Pb3Ti2S7 (I4/mmm)

Pb3Ti2S7 was built from Pb3Zr2Te7 (I4/mmm; itself made from Ba3Zr2S7 by substitution) by replacing Te by S, then replacing Zr by Ti.

The DFT code relaxed the cell in PBEsol, with the DFT code's soft PAW datasets, plane waves to 420 eV, Gaussian smearing of 0.1 eV. That geometry also served for r2SCAN. A copy was also relaxed with the machine-learned potential PET-OMat-S.

Computing times, on virtual CPUs of a shared Intel Xeon (Granite Rapids) server
Method | k-points | One run
PBEsol | 6×6×6 | 92 s on 1 CPU
r2SCAN | 6×6×6 | 62 s on 1 CPU
PET-OMat-S | n/a | under 1 s on 1 CPU
One run is the wall time to compute the 12-atom cell from scratch, at fixed geometry with those k-points, plus any analysis of its bands, orbitals and charges, which differs between methods.

A machine-learned potential finds that this structure, once disturbed, distorts and gains at least 110 meV per atom. The density of states is a broadened average over interpolated bands, and can be 20% or more from the value at the Fermi level itself. The formation energy's elemental references include the S8 molecule.

data_Pb3Ti2S7
_symmetry_space_group_name_H-M 'I4/mmm'
_symmetry_Int_Tables_number 139
_cell_length_a 4.638
_cell_length_b 4.638
_cell_length_c 24.392
_cell_angle_alpha 90
_cell_angle_beta 90
_cell_angle_gamma 90
loop_
_atom_site_label
_atom_site_fract_x
_atom_site_fract_y
_atom_site_fract_z
Ti1 0 0 0.3979
S1 0 0.5 0.0974
S2 0 0 0.5
S3 0 0 0.2996
Pb1 0 0 0.1823
Pb2 0 0 0

Method | Formation energy (eV/atom) | Volume per atom (Å³) | Density of states within 0.4 eV of E_F (states/eV per atom)
PBEsol | −0.792 | 21.86 | 0.17
PET-OMat-S | −0.737 | 22.88 | n/a
r2SCAN | n/a | n/a | 0.11

It has no band gap in PBEsol, and the states at the Fermi level are mainly S p.

At 0 K, PET-OMat-S finds it unstable, with imaginary vibration at the zone centre (down to 147i cm⁻¹).